Relaxed structures: Ge2SbGaTe5

Biaxial strain was applied to Ge2SbGaTe5 in the (0001) plane. Positive strain is tensile. Indices refer to the conventional cell of the ordered crystal (P3m1). The atoms and the rest of the lattice relaxed, so that the only stress is the imposed one.

Ge2SbGaTe5 (P3m1), -0.5% biaxial strain in the (0001) plane, relaxed in rev-vdW-DF2 (Quantum ESPRESSO):
{"group": "P3m1", "cell": {"a": 4.179, "c": 16.767}, "sites": [["Ga", "1a", 0, 0, 0.676], ["Ge", "1b", "1/3", "2/3", 0.8893], ["Ge", "1c", "2/3", "1/3", 0.0986], ["Sb", "1a", 0, 0, 0.3247], ["Te", "1a", 0, 0, 0.9954], ["Te", "1b", "1/3", "2/3", 0.201], ["Te", "1b", "1/3", "2/3", 0.5935], ["Te", "1c", "2/3", "1/3", 0.4308], ["Te", "1c", "2/3", "1/3", 0.7906]]}

Ge2SbGaTe5 (P3m1), -1% biaxial strain in the (0001) plane, relaxed in rev-vdW-DF2 (Quantum ESPRESSO):
{"group": "P3m1", "cell": {"a": 4.158, "c": 16.864}, "sites": [["Ga", "1a", 0, 0, 0.6761], ["Ge", "1b", "1/3", "2/3", 0.8894], ["Ge", "1c", "2/3", "1/3", 0.0984], ["Sb", "1a", 0, 0, 0.3243], ["Te", "1a", 0, 0, 0.9956], ["Te", "1b", "1/3", "2/3", 0.201], ["Te", "1b", "1/3", "2/3", 0.5938], ["Te", "1c", "2/3", "1/3", 0.4304], ["Te", "1c", "2/3", "1/3", 0.791]]}

Ge2SbGaTe5 (P3m1), -1.5% biaxial strain in the (0001) plane, other dimensions held, relaxed in rev-vdW-DF2 (Quantum ESPRESSO):
{"group": "P3m1", "cell": {"a": 4.137, "c": 16.663}, "sites": [["Ga", "1a", 0, 0, 0.6758], ["Ge", "1b", "1/3", "2/3", 0.8888], ["Ge", "1c", "2/3", "1/3", 0.0988], ["Sb", "1a", 0, 0, 0.3261], ["Te", "1a", 0, 0, 0.9948], ["Te", "1b", "1/3", "2/3", 0.2014], ["Te", "1b", "1/3", "2/3", 0.5916], ["Te", "1c", "2/3", "1/3", 0.4335], ["Te", "1c", "2/3", "1/3", 0.7892]]}
